Relaxed structures: Ru2NiAl3

Films of Ru2NiAl3 were cut with (110) or (101) faces. Each has the bulk's composition, and bare surfaces. Indices refer to the conventional cell of the ordered crystal (P4/mmm). On the cubic axes of the simpler crystal in which Ni and Ru aren't told apart, (110) is of the type {110} and (101) is of the type {310}. The in-plane lattice was held at the bulk's, and all atoms relaxed.

Ru2NiAl3 (P4/mmm), relaxed in r2SCAN+rVV10:
{"group": "P4/mmm", "cell": {"a": 2.969, "c": 8.673}, "sites": [["Al", "1d", 0.5, 0.5, 0.5], ["Al", "2h", 0.5, 0.5, 0.1639], ["Ni", "1a", 0, 0, 0], ["Ru", "2g", 0, 0, 0.3259]]}

The (110) surface of Ru2NiAl3 (P4/mmm), 8.4 Å film, relaxed in r2SCAN+rVV10:
24
Lattice="8.6727 0 0 0 4.1984 0 0 0 19.2972" pbc="T T F"
Al 1.4 0 6.526
Al 4.336 0 6.528
Al 7.273 0 6.526
Ru 2.833 2.099 6.48
Ru 5.839 2.099 6.48
Ni 0 2.099 6.649
Ru 2.828 0 8.62
Ru 5.845 0 8.62
Al 1.445 2.099 8.575
Al 4.336 2.099 8.569
Al 7.227 2.099 8.575
Ni 0 0 8.682
Ni 0 2.099 10.616
Al 1.445 0 10.722
Al 4.336 0 10.728
Al 7.227 0 10.722
Ru 2.828 2.099 10.677
Ru 5.845 2.099 10.677
Ni 0 0 12.649
Ru 2.833 0 12.818
Ru 5.839 0 12.818
Al 1.4 2.099 12.771
Al 4.336 2.099 12.77
Al 7.273 2.099 12.771

The (101) surface of Ru2NiAl3 (P4/mmm), 8.4 Å film, relaxed in r2SCAN:
18
Lattice="9.1845 0 0 0 2.9754 0 0 0 20.5081" pbc="T T F"
Ru 5.628 0 6.637
Al 0.59 1.488 6.696
Ni 8.1 0 7.549
Al 3.708 1.488 7.467
Ru 1.754 0 8.251
Al 6.354 1.488 8.457
Al 9.094 1.488 9.306
Ru 4.553 0 9.382
Ni 7.262 0 10.254
Al 2.669 1.488 10.254
Ru 0.786 0 11.126
Al 5.429 1.488 11.203
Al 8.169 1.488 12.051
Ru 3.584 0 12.258
Ni 6.423 0 12.959
Al 1.631 1.488 13.041
Al 4.749 1.488 13.812
Ru 8.895 0 13.871

The (101) surface of Ru2NiAl3 (P4/mmm), 8.4 Å film, relaxed in PBEsol:
18
Lattice="9.1749 0 0 0 2.9685 0 0 0 20.5081" pbc="T T F"
Ru 5.617 0 6.656
Al 0.596 1.484 6.699
Al 3.685 1.484 7.441
Ni 8.097 0 7.552
Ru 1.752 0 8.27
Al 6.363 1.484 8.466
Al 9.085 1.484 9.315
Ru 4.546 0 9.367
Ni 7.254 0 10.254
Al 2.666 1.484 10.254
Ru 0.787 0 11.141
Al 5.423 1.484 11.193
Al 8.145 1.484 12.043
Ru 3.581 0 12.238
Ni 6.411 0 12.956
Al 1.647 1.484 13.067
Al 4.737 1.484 13.809
Ru 8.891 0 13.853

The (101) surface of Ru2NiAl3 (P4/mmm), 8.4 Å film, relaxed in r2SCAN+rVV10:
18
Lattice="9.1667 0 0 0 2.9687 0 0 0 20.5081" pbc="T T F"
Ru 5.623 0 6.64
Al 0.589 1.484 6.696
Al 3.7 1.484 7.465
Ni 8.085 0 7.555
Ru 1.75 0 8.256
Al 6.344 1.484 8.463
Al 9.076 1.484 9.307
Ru 4.544 0 9.381
Ni 7.247 0 10.254
Al 2.664 1.484 10.254
Ru 0.784 0 11.127
Al 5.419 1.484 11.201
Al 8.151 1.484 12.045
Ru 3.578 0 12.252
Ni 6.41 0 12.953
Al 1.629 1.484 13.043
Al 4.739 1.484 13.812
Ru 8.872 0 13.868
